Ti3NbPd8 (C2/m)

Ti3NbPd8 was built from TaPd2 (Immm) by replacing 25% of the Ta by Nb in an ordered pattern, then replacing Ta by Ti.

How was it computed?
PBEsol: plane-wave DFT, gave the structure
r2SCAN: meta-GGA DFT, relaxed for itself

Computing times, on virtual CPUs of a shared AMD EPYC server
Method | k-points | One run
PBEsol | 7×5×5 | 60 s on 1 CPU
r2SCAN | 7×5×5 | 60 s on 1 CPU
One run is the wall time to compute the 12-atom cell from scratch, at fixed geometry with those k-points, plus any analysis of its bands, orbitals and charges, which differs between methods.

The cell's proportions changed by 61% as it relaxed. PBEsol: This metal's shear constants change too much with the k-mesh or smearing to give. The density of states is a broadened average over interpolated bands, and can be 20% or more from the value at the Fermi level itself. A review of the runs doubts the density of states, volume per atom, bulk modulus and formation energy from r2SCAN, as this method may have relaxed the cell to another structure than the given one.

Where are the atoms?
The crystal is monoclinic (C2/m). Its primitive cell in extended XYZ format, in Å:
12
Lattice="-3.5475 -2.9983 0 -5.321 1.4996 -4.2268 5.321 -1.4996 -4.2268" pbc="T T T"
Pd -0.008 -2.988 -5.586
Pd 0 0 -5.587
Pd -3.539 -0.01 -5.586
Pd -1.774 -1.499 -1.36
Pd 0 0 -2.867
Pd -3.539 -0.01 -2.868
Pd -1.774 -1.499 -7.094
Pd -0.008 -2.988 -2.868
Nb 0 0 0
Ti 1.763 -1.481 -4.227
Ti -1.774 -1.499 -4.227
Ti -5.31 -1.518 -4.227

What is known of its stability?
At 0 K, PBEsol finds no imaginary vibration at the zone centre, though r2SCAN finds a vibration that is very soft or unstable.

What does the calculation predict?
Formation energy (eV/atom): PBEsol gives −0.591, r2SCAN gives −0.602
Volume per atom (Å³): PBEsol gives 14.99, r2SCAN gives 15.38
Bulk modulus (GPa): PBEsol gives 153, r2SCAN gives 182
Density of states within 0.4 eV of E_F (states/eV per atom): PBEsol gives 0.64, r2SCAN gives 0.51

It has no band gap in PBEsol, and the states at the Fermi level are mainly Ti d and Pd d. The hybrid HSE06 in a DFT program has no result, as it relaxes the crystal to another structure. The machine-learned potential PET-OMat-S has no result, as it relaxes the crystal to another structure.